Computed properties of Hf2SSeTe2 (Pmm2)

Hf2SSeTe2 was built from Sn2SSeTe2 (C2; itself made from SnS2 by substitution) by rearranging the S and Se atoms into a pattern of space group P2, then replacing Sn by Hf.

How was it computed?
PBEsol: plane-wave DFT (VASP), gave the structure
r2SCAN: meta-GGA DFT (VASP), at the PBEsol geometry
HLE17: meta-GGA DFT (VASP), at the PBEsol geometry

Computing times, on virtual CPUs of a shared Intel Xeon server
Method | k-points | One run
PBEsol (VASP) | 5×4×2 | 3.9 min on 1 CPU
r2SCAN (VASP) | 5×4×2 | 7 min on 1 CPU
HLE17 (VASP) | 5×4×2 | 50 min on 1 CPU
HSE06 (VASP) | 3×2×1 | 3.1 min on 4 CPUs
One run is the wall time to compute the 12-atom cell from scratch, at fixed geometry with those k-points, plus any analysis of its bands, orbitals and charges, which differs between methods.

An atom moved by 0.8 Å as the cell relaxed, so its bonds may not be those that it was built with. The cell's proportions changed by 52% as it relaxed. The formation energy's elemental references include the S8 molecule. Optical values are for the mean permittivity over polarisations, from direct transitions, broadened by 0.1 eV or more, and lack excitons, local fields and phonons. They have a k-mesh of their own (8×6×4), which can leave them a few per cent off. HLE17 is the meta-GGA TPSS with its exchange raised by a quarter and its correlation halved, for band gaps.

What does the calculation predict?
Formation energy (eV/atom): PBEsol gives −0.936
Volume per atom (Å³): PBEsol gives 27.44
Reflectance at 589 nm (%): PBEsol gives 39.7, r2SCAN gives 33.9, HLE17 gives 36.6
Refractive index at 589 nm: PBEsol gives 3.59, r2SCAN gives 3.37, HLE17 gives 3.57

It has no band gap in PBEsol. The hybrid B1WC in the program VASP has no result, as it ends with partly filled bands, in which exact exchange at long range can trap a run. The machine-learned potential PET-OMat-S has no result, as it relaxes the parent to another structure.

Where are the atoms?
The crystal is orthorhombic (Pmm2). Its primitive cell in POSCAR format:
Hf2SSeTe2
1.0
-1.909 0 3.1114
0 -7.3903 0
10.4025 0 6.3823
S Se Hf Te
2 2 4 4
Direct
0.5 0.6482 0.5
0 0.257 0.5
0 0.1669 0
0.5 0.7343 0
0 0.9041 0.1309
0.5 0.4011 0.6252
0.5 0.4011 0.3748
0 0.9041 0.8691
0.5 0.0179 0.2935
0 0.5237 0.7858
0.5 0.0179 0.7065
0 0.5237 0.2142